PrTaTe (P4/nmm)

PrTaTe was derived from PrSbTe (P4/nmm) by replacing Sb by Ta.

Method
VASP relaxed the cell in PBEsol, with PBE PAW potentials (Te, Pr, Ta_pv), a 500 eV cutoff, Gaussian smearing of 0.1 eV. That geometry also served for the hybrid HSE03 (VASP) and all-electron PBE (FLEUR). A copy was also relaxed with the machine-learned potential PET-OMat-S.

Computing times, on virtual CPUs of a shared server
Method | k-points | One run
PBEsol (VASP) | 9×9×5 | not given
PBE (FLEUR) | 9×9×5 | 13 min on 4 CPUs
HSE03 (VASP) | 5×5×3 | not given
PET-OMat-S | n/a | under 1 s on 1 CPU
One run is the wall time to compute the 6-atom cell from scratch, at fixed geometry with those k-points, plus any analysis of its bands, orbitals and charges, which differs between methods.

An atom moved by 0.9 Å as the cell relaxed, so its bonds may not be those that it was built with. The density of states is a broadened average over interpolated bands, and can be 20% or more from the value at the Fermi level itself. PBEsol: Without U the 4f levels lie too near the Fermi level. HSE03: An open 4f shell can settle in one of several states. PBE: The open 4f shell is treated as ordinary bands, which puts it at or too near the Fermi level, so gaps aren't realistic. Bulk PrTaTe (PrTaTe) was computed with parallel spins. At its relaxed geometry under PBEsol, one antiparallel start ends within 15 meV per magnetic atom, so the true order is left open.

Structure
The crystal is tetragonal (P4/nmm). Its primitive cell in extended XYZ format, in Å:
6
Lattice="4.1911 0 0 0 4.1911 0 0 0 7.9751" pbc="T T T"
Ta 0 0 0
Ta 2.096 2.096 0
Te 0 2.096 2.01
Te 2.096 0 5.965
Pr 0 2.096 5.227
Pr 2.096 0 2.749

Properties
Property | Method and value
Formation energy (eV/atom) | PBEsol gives −0.498, PET-OMat-S gives −0.473
Spin moment per atom (μB) | PBEsol gives 0.75, HSE03 gives 0.67, PBE gives 0.76
Volume per atom (Å³) | PBEsol gives 23.35, PET-OMat-S gives 24.91
Density of states within 0.4 eV of E_F (states/eV per atom) | PBE gives 3.13

It has no band gap in PBEsol.

Stability
At 0 K, PET-OMat-S finds almost no stiffness against one strain.